Relaxed structures: TiTaWVC2

A uniaxial stress strained TiTaWVC2 along [100]. Positive strain is tensile. Indices refer to the conventional cell of the ordered crystal (Pm). The atoms and the rest of the lattice relaxed, so that the only stress is the imposed one.

TiTaWVC2 (Pm), relaxed in r2SCAN (VASP):
{"group": "Pm", "cell": {"a": 5.208, "b": 3.027, "c": 9.508, "beta": 90.44}, "sites": [["C", "1a", 0.004, 0, 0.0037], ["C", "1a", 0.004, 0, 0.5034], ["C", "1b", 0.4953, 0.5, 0.0007], ["C", "1b", 0.4961, 0.5, 0.501], ["Ta", "1a", 0.3281, 0, 0.8682], ["Ta", "1a", 0.6686, 0, 0.1303], ["Ti", "1b", 0.8341, 0.5, 0.8721], ["Ti", "1b", 0.8346, 0.5, 0.3757], ["V", "1b", 0.1664, 0.5, 0.1255], ["V", "1b", 0.1688, 0.5, 0.621], ["W", "1a", 0.3285, 0, 0.3737], ["W", "1a", 0.6716, 0, 0.6247]]}

TiTaWVC2 (Pm), relaxed in PBE (GPAW):
{"group": "Pm", "cell": {"a": 5.228, "b": 3.037, "c": 9.541, "beta": 90.5}, "sites": [["C", "1a", 0.0031, 0, 0.5029], ["C", "1a", 0.0034, 0, 0.0033], ["C", "1b", 0.496, 0.5, 0.0006], ["C", "1b", 0.4969, 0.5, 0.5007], ["Ta", "1a", 0.3281, 0, 0.8683], ["Ta", "1a", 0.6688, 0, 0.1305], ["Ti", "1b", 0.8338, 0.5, 0.8729], ["Ti", "1b", 0.8344, 0.5, 0.3763], ["V", "1b", 0.1669, 0.5, 0.1251], ["V", "1b", 0.1688, 0.5, 0.6207], ["W", "1a", 0.3282, 0, 0.3748], ["W", "1a", 0.6714, 0, 0.624]]}

TiTaWVC2 (Pm), +0.75% uniaxial strain along [100], relaxed in r2SCAN (VASP):
{"group": "Pm", "cell": {"a": 5.247, "b": 3.021, "c": 9.494, "beta": 90.23}, "sites": [["C", "1a", 0.0039, 0, 0.0037], ["C", "1a", 0.004, 0, 0.5034], ["C", "1b", 0.4951, 0.5, 0.0008], ["C", "1b", 0.4963, 0.5, 0.5009], ["Ta", "1a", 0.3285, 0, 0.8684], ["Ta", "1a", 0.6678, 0, 0.1301], ["Ti", "1b", 0.8346, 0.5, 0.8719], ["Ti", "1b", 0.8355, 0.5, 0.3758], ["V", "1b", 0.1655, 0.5, 0.1256], ["V", "1b", 0.1687, 0.5, 0.621], ["W", "1a", 0.3291, 0, 0.374], ["W", "1a", 0.671, 0, 0.6244]]}

TiTaWVC2 (Pm), +0.75% uniaxial strain along [100], relaxed in PBE (GPAW):
{"group": "Pm", "cell": {"a": 5.267, "b": 3.031, "c": 9.528, "beta": 90.24}, "sites": [["C", "1a", 0.0032, 0, 0.503], ["C", "1a", 0.0033, 0, 0.0033], ["C", "1b", 0.4958, 0.5, 0.0006], ["C", "1b", 0.4971, 0.5, 0.5007], ["Ta", "1a", 0.3286, 0, 0.8685], ["Ta", "1a", 0.6679, 0, 0.1302], ["Ti", "1b", 0.8345, 0.5, 0.8727], ["Ti", "1b", 0.8354, 0.5, 0.3763], ["V", "1b", 0.1659, 0.5, 0.1252], ["V", "1b", 0.1686, 0.5, 0.6207], ["W", "1a", 0.329, 0, 0.3752], ["W", "1a", 0.6708, 0, 0.6236]]}

TiTaWVC2 (Pm), +1.5% uniaxial strain along [100], relaxed in r2SCAN (VASP):
{"group": "Pm", "cell": {"a": 5.285, "b": 3.016, "c": 9.481, "beta": 90.0}, "sites": [["C", "1a", 0.0037, 0, 0.0037], ["C", "1a", 0.0042, 0, 0.5035], ["C", "1b", 0.4948, 0.5, 0.0007], ["C", "1b", 0.4965, 0.5, 0.5009], ["Ta", "1a", 0.3289, 0, 0.8687], ["Ta", "1a", 0.6668, 0, 0.1298], ["Ti", "1b", 0.8353, 0.5, 0.8717], ["Ti", "1b", 0.8366, 0.5, 0.3757], ["V", "1b", 0.1644, 0.5, 0.1257], ["V", "1b", 0.1684, 0.5, 0.621], ["W", "1a", 0.3299, 0, 0.3744], ["W", "1a", 0.6705, 0, 0.6241]]}

TiTaWVC2 (Pm), +1.5% uniaxial strain along [100], relaxed in PBE (GPAW):
{"group": "Pm", "cell": {"a": 5.306, "b": 3.026, "c": 9.515, "beta": 90.01}, "sites": [["C", "1a", 0.0031, 0, 0.0032], ["C", "1a", 0.0033, 0, 0.503], ["C", "1b", 0.4955, 0.5, 0.0006], ["C", "1b", 0.4973, 0.5, 0.5007], ["Ta", "1a", 0.329, 0, 0.8688], ["Ta", "1a", 0.667, 0, 0.13], ["Ti", "1b", 0.8352, 0.5, 0.8725], ["Ti", "1b", 0.8364, 0.5, 0.3763], ["V", "1b", 0.1649, 0.5, 0.1252], ["V", "1b", 0.1683, 0.5, 0.6207], ["W", "1a", 0.3297, 0, 0.3757], ["W", "1a", 0.6703, 0, 0.6233]]}

TiTaWVC2 (Pm), +2.25% uniaxial strain along [100], relaxed in r2SCAN (VASP):
{"group": "Pm", "cell": {"a": 5.324, "b": 3.011, "c": 9.468, "beta": 90.2}, "sites": [["C", "1a", 0.0036, 0, 0.9963], ["C", "1a", 0.0042, 0, 0.4965], ["C", "1b", 0.4947, 0.5, 0.9993], ["C", "1b", 0.4965, 0.5, 0.4991], ["Ta", "1a", 0.3294, 0, 0.1311], ["Ta", "1a", 0.666, 0, 0.8704], ["Ti", "1b", 0.8361, 0.5, 0.1284], ["Ti", "1b", 0.8376, 0.5, 0.6243], ["V", "1b", 0.1635, 0.5, 0.8741], ["V", "1b", 0.168, 0.5, 0.379], ["W", "1a", 0.3305, 0, 0.6252], ["W", "1a", 0.6699, 0, 0.3762]]}

TiTaWVC2 (Pm), +2.25% uniaxial strain along [100], relaxed in PBE (GPAW):
{"group": "Pm", "cell": {"a": 5.345, "b": 3.021, "c": 9.501, "beta": 90.21}, "sites": [["C", "1a", 0.003, 0, 0.9968], ["C", "1a", 0.0033, 0, 0.4969], ["C", "1b", 0.4954, 0.5, 0.9994], ["C", "1b", 0.4974, 0.5, 0.4993], ["Ta", "1a", 0.3295, 0, 0.1309], ["Ta", "1a", 0.6662, 0, 0.8703], ["Ti", "1b", 0.8359, 0.5, 0.1276], ["Ti", "1b", 0.8374, 0.5, 0.6237], ["V", "1b", 0.164, 0.5, 0.8747], ["V", "1b", 0.1679, 0.5, 0.3793], ["W", "1a", 0.3303, 0, 0.624], ["W", "1a", 0.6697, 0, 0.377]]}

TiTaWVC2 (Pm), +2.25% uniaxial strain along [100], other dimensions held, relaxed in r2SCAN (VASP):
{"group": "Pm", "cell": {"a": 5.325, "b": 3.027, "c": 9.508, "beta": 90.48}, "sites": [["C", "1a", 0.0036, 0, 0.0037], ["C", "1a", 0.0043, 0, 0.5035], ["C", "1b", 0.4946, 0.5, 0.0007], ["C", "1b", 0.4966, 0.5, 0.5009], ["Ta", "1a", 0.3272, 0, 0.8692], ["Ta", "1a", 0.6682, 0, 0.1293], ["Ti", "1b", 0.8339, 0.5, 0.8719], ["Ti", "1b", 0.8354, 0.5, 0.3761], ["V", "1b", 0.1655, 0.5, 0.1255], ["V", "1b", 0.1699, 0.5, 0.6205], ["W", "1a", 0.3287, 0, 0.3751], ["W", "1a", 0.6721, 0, 0.6235]]}

TiTaWVC2 (Pm), +2.25% uniaxial strain along [100], other dimensions held, relaxed in PBE (GPAW):
{"group": "Pm", "cell": {"a": 5.345, "b": 3.037, "c": 9.542, "beta": 90.52}, "sites": [["C", "1a", 0.0031, 0, 0.0033], ["C", "1a", 0.0034, 0, 0.5031], ["C", "1b", 0.4954, 0.5, 0.0006], ["C", "1b", 0.4972, 0.5, 0.5007], ["Ta", "1a", 0.3273, 0, 0.8693], ["Ta", "1a", 0.6686, 0, 0.1294], ["Ti", "1b", 0.8338, 0.5, 0.8728], ["Ti", "1b", 0.835, 0.5, 0.3768], ["V", "1b", 0.1662, 0.5, 0.125], ["V", "1b", 0.1699, 0.5, 0.6202], ["W", "1a", 0.3282, 0, 0.3762], ["W", "1a", 0.6719, 0, 0.6227]]}
